Relaxed structures: TiReGe

One point defect at a time was put into TiReGe: Ge-on-Ti antisite; Ge vacancy (6-fold site). The perfect cell has 27 atoms. Its lattice was held, and the atoms relaxed.

TiReGe (P31m), relaxed in PBE (VASP):
{"group": "P31m", "cell": {"a": 6.949, "c": 3.282}, "sites": [["Ge", "1a", 0, 0, 0.5001], ["Ge", "2b", "1/3", "2/3", 0.9999], ["Re", "3c", 0, 0.2661, 0.0001], ["Ti", "3c", 0, 0.5982, 0.4999]]}

A neutral Ge-on-Ti antisite in TiReGe (P31m), 27-atom cell, relaxed in PBE (VASP):
27
Lattice="6.9492 0 3.2824 -3.4746 6.0182 3.2824 -3.4746 -6.0182 3.2824" pbc="T T T"
Ti -1.394 -2.451 1.643
Ge -0.142 0 1.608
Ge 2.601 0 1.632
Ti -1.394 2.451 1.643
Re 0.959 -1.564 3.242
Re 5.016 0 3.237
Re 0.959 1.564 3.242
Re -2.514 -4.429 3.296
Ge 0.041 -3.966 3.279
Ge -3.456 -2.007 3.298
Re -1.859 0 3.321
Ge -3.456 2.007 3.298
Ge 0.041 3.966 3.279
Re -2.514 4.429 3.296
Ti 2.113 -3.563 4.93
Ti -1.365 -2.375 4.917
Ge 0.014 0 4.932
Ti 2.785 0 4.91
Ti -1.365 2.375 4.917
Ti 2.113 3.563 4.93
Ti -4.165 0 4.955
Ge 0.024 -3.972 6.554
Re 0.946 -1.579 6.59
Re -1.874 0 6.567
Re 0.946 1.579 6.59
Ge 0.024 3.972 6.554
Ge -0.032 0 8.226

A neutral Ge vacancy (6-fold site) in TiReGe (P31m), 27-atom cell, relaxed in PBE (VASP):
{"group": "R3m", "cell": {"a": 12.036, "c": 9.847}, "sites": [["Ge", "3a", 0, 0, 0.493], ["Ge", "3a", 0, 0, 0.8323], ["Ge", "18c", 0.0015, 0.3309, 0.0004], ["Re", "9b", 0.0815, 0.1631, 0.0179], ["Re", "9b", 0.086, 0.1721, 0.3205], ["Re", "9b", 0.0878, 0.1755, 0.6622], ["Ti", "9b", 0.1998, 0.3997, 0.1688], ["Ti", "9b", 0.2013, 0.4026, 0.499], ["Ti", "9b", 0.2088, 0.4176, 0.8335]]}
